MnCdGa4 (I4/mcm)

The starting structure is that of MgRuSn4 (I4/mcm), with Ru replaced by Mn, Mg replaced by Cd, and Sn replaced by Ga.

Method
VASP relaxed the atoms and the lattice in PBE, with PBE PAW potentials (Mn_pv, Ga_d, Cd), a 520 eV cutoff, Gaussian smearing of 0.1 eV and 6×6×6 k-points along the computed cell's own vectors. The spins are collinear and spin–orbit coupling is left out, so no moment has an orbital part. An atom's moment is the part within a sphere round it, so the atoms' moments needn't add up to the cell's. In a test, such moments on V to Ni lay typically 0.2 to 0.4 μB from measured ordered moments. In a test, a search of spin orders like the one below ended with antiparallel spins for three in four known antiferromagnets, and with parallel ones for seven in eight ferromagnets.

Computing times, on virtual CPUs of a shared Intel Xeon server
Method | k-points | Work | Runs | Total CPU time
PBE (VASP) | 6×6×6 | 1 cell of 12 atoms, relaxed | 8 | 4.3 h
A total includes any relaxation, mostly from another method's geometry, and further runs for band edges, spin states, other properties or references, whose cells and meshes can differ.

The PBE formation energy is against the pure elements, each relaxed by the same method, and has no fitted corrections. In a test on known compounds, such values lay typically 0.05 eV per atom from measured enthalpies, and over 0.18 in one case of ten.

Structure
The crystal is tetragonal (I4/mcm). Its 12-atom cell in POSCAR format:
MnCdGa4
1.0
-3.1589 3.1589 5.5511
3.1589 -3.1589 5.5511
3.1589 3.1589 -5.5511
Mn Ga Cd
2 8 2
Direct
0.75 0.75 0
0.25 0.25 0
0.6988 0.5046 0.5
0.5046 0.0046 0.8058
0.1988 0.6988 0.1942
0.8012 0.3012 0.8058
0.4954 0.9954 0.1942
0.3012 0.4954 0.5
0.9954 0.8012 0.5
0.0046 0.1988 0.5
0.5 0.5 0
0 0 0

Spin moments in μB, in the same order of atoms:
PBE: 2.78 2.78 −0.01 −0.01 −0.01 −0.01 −0.01 −0.01 −0.01 −0.01 −0.02 −0.02

Results
Net spin moment of the 12-atom cell: PBE gives 5.73 μB
Formation energy: PBE gives 0.061 eV/atom
Volume: PBE gives 18.46 Å³ per atom

In PBE the state given has parallel spins, and no gap or one of under 0.1 eV. Its spins started with sizes of 4 μB on Mn. The crystal was first relaxed from a start with parallel spins, and two other patterns of signs were then tried at that geometry. The first state is the one given. The nearest other had antiparallel spins that cancel, and lay 22 meV per atom of Mn above it. An order that wasn't tried may lie lower. The relaxation kept the symmetry of the atoms and their starting spins. Any distortions of under 0.02 Å were then averaged out.

As the formation energy is positive, the crystal is unstable against its elements in this method.